Crystal record: GaTe2TaO8 (P21/c)

GaTe2TaO8 was built from GaTe2VO8 (P21/c) by replacing V by Ta.

We optimised the atoms and lattice with plane-wave HSE06+D3 in VASP, keeping the symmetry. We then ran r2SCAN (our DFT code) on the result. For comparison we relaxed it with r2SCAN+D3(BJ) (our DFT code).

Computing times, on virtual CPUs of a shared AMD EPYC server
Method | k-points | One run
HSE06+D3 (VASP) | 2×3×1 | not given
r2SCAN+D3(BJ) (our DFT code) | 3×4×1 | 96 s on 2 CPUs
r2SCAN (our DFT code) | 3×4×1 | 45 s on 2 CPUs
DD-RSH-CAM (our DFT code) | 2×2×1 | 1.7 min on 2 CPUs
One run is the wall time to compute the 48-atom cell from scratch, at fixed geometry with those k-points, plus any analysis of its bands, orbitals and charges, which differs between methods. One run of DD-RSH-CAM (our DFT code) leaves out the run for its permittivity. Semilocal runs correct the energies, forces and stresses of HSE06+D3 (VASP) for a coarse k-mesh, and a single run's time leaves them out.

An atom moved by 0.8 Å as the cell relaxed, so its bonds may not be those that it was built with. Spin-orbit coupling is left out of the properties listed below, though the crystal holds Te. HSE06+D3 (VASP): In tests on layered crystals, this functional mostly had a layer's own lattice within 1%, but put the layers 2 to 3% too far apart. The HSE06+D3 k-mesh is coarse, which can put its gap about 0.05 eV off.

The crystal is monoclinic, P21/c (No. 14), with a = 7.617 Å, b = 4.946 Å, c = 17.660 Å, β = 114.8°. Its sites are O 4e (0.236, 0.118, 0.2097), 4e (0.032, 0.432, 0.0732), 4e (0.248, 0.003, 0.3620), 4e (0.110, 0.624, 0.2529), 4e (0.138, 0.483, 0.4134), 4e (0.636, 0.164, 0.3251), 4e (0.362, 0.521, 0.0306), 4e (0.473, 0.020, 0.0649); Ta 4e (0.354, 0.276, 0.4505); Ga 4e (0.001, 0.795, 0.3273); Te 4e (0.655, 0.322, 0.2220), 4e (0.185, 0.719, 0.0617).

Band gap (eV): HSE06+D3 gives 4.58, r2SCAN+D3(BJ) gives 3.61, r2SCAN gives 3.69
Formation energy (eV/atom): r2SCAN+D3(BJ) gives −1.863
Volume per atom (Å³): HSE06+D3 gives 12.58, r2SCAN+D3(BJ) gives 12.54
Harmonic-mean electron mass (m_e): r2SCAN+D3(BJ) gives 2.602

BEEF-vdW in the program VASP disagrees on the harmonic-mean electron mass, giving 4.413 m_e.